Relaxed structures: B6N3AsP2

Biaxial strain was applied to B6N3AsP2 in the (001) plane. Positive strain is tensile. Indices refer to the conventional cell of the ordered crystal (Cm). The atoms and the rest of the lattice relaxed, so that the only stress is the imposed one.

B6N3AsP2 (Cm), +1% biaxial strain in the (001) plane, relaxed in PBEsol (VASP):
{"group": "Cm", "cell": {"a": 15.352, "b": 2.923, "c": 4.813, "beta": 90.13}, "sites": [["As", "2a", 0.4434, 0, 0.6334], ["B", "2a", 0.0705, 0.5, 0.4698], ["B", "2a", 0.1056, 0, 0.9782], ["B", "2a", 0.2164, 0, 0.5325], ["B", "2a", 0.2789, 0.5, 0.9542], ["B", "2a", 0.3632, 0.5, 0.518], ["B", "2a", 0.4636, 0, 0.0425], ["N", "2a", 0.0633, 0.5, 0.1184], ["N", "2a", 0.1147, 0, 0.6148], ["N", "2a", 0.2665, 0.5, 0.6301], ["P", "2a", 0.2222, 0, 0.1228], ["P", "2a", 0.3917, 0.5, 0.1353]]}

B6N3AsP2 (Cm), +2% biaxial strain in the (001) plane, relaxed in PBEsol (VASP):
{"group": "Cm", "cell": {"a": 15.504, "b": 2.952, "c": 4.805, "beta": 90.1}, "sites": [["As", "2a", 0.0568, 0.5, 0.3671], ["B", "2a", 0.0365, 0.5, 0.9566], ["B", "2a", 0.1366, 0, 0.4808], ["B", "2a", 0.2212, 0, 0.0445], ["B", "2a", 0.2837, 0.5, 0.4677], ["B", "2a", 0.3942, 0.5, 0.0233], ["B", "2a", 0.4297, 0, 0.5313], ["N", "2a", 0.2332, 0, 0.3697], ["N", "2a", 0.385, 0.5, 0.3847], ["N", "2a", 0.437, 0, 0.8817], ["P", "2a", 0.1081, 0, 0.865], ["P", "2a", 0.278, 0.5, 0.8778]]}

B6N3AsP2 (Cm), +3% biaxial strain in the (001) plane, relaxed in PBEsol (VASP):
{"group": "Cm", "cell": {"a": 15.656, "b": 2.981, "c": 4.796, "beta": 90.08}, "sites": [["As", "2a", 0.057, 0.5, 0.3673], ["B", "2a", 0.0366, 0.5, 0.9558], ["B", "2a", 0.1364, 0, 0.4796], ["B", "2a", 0.2213, 0, 0.0433], ["B", "2a", 0.2838, 0.5, 0.4679], ["B", "2a", 0.3939, 0.5, 0.0248], ["B", "2a", 0.43, 0, 0.5326], ["N", "2a", 0.2329, 0, 0.3695], ["N", "2a", 0.3848, 0.5, 0.3842], ["N", "2a", 0.4373, 0, 0.8816], ["P", "2a", 0.1079, 0, 0.8651], ["P", "2a", 0.2781, 0.5, 0.8783]]}

B6N3AsP2 (Cm), +3% biaxial strain in the (001) plane, other dimensions held, relaxed in PBEsol (VASP):
{"group": "Cm", "cell": {"a": 15.656, "b": 2.981, "c": 4.823, "beta": 90.17}, "sites": [["As", "2a", 0.0569, 0.5, 0.3669], ["B", "2a", 0.0368, 0.5, 0.9561], ["B", "2a", 0.1363, 0, 0.48], ["B", "2a", 0.2213, 0, 0.0438], ["B", "2a", 0.2837, 0.5, 0.4681], ["B", "2a", 0.394, 0.5, 0.024], ["B", "2a", 0.43, 0, 0.5323], ["N", "2a", 0.2327, 0, 0.3694], ["N", "2a", 0.3847, 0.5, 0.3847], ["N", "2a", 0.4374, 0, 0.8815], ["P", "2a", 0.108, 0, 0.8647], ["P", "2a", 0.2781, 0.5, 0.8784]]}
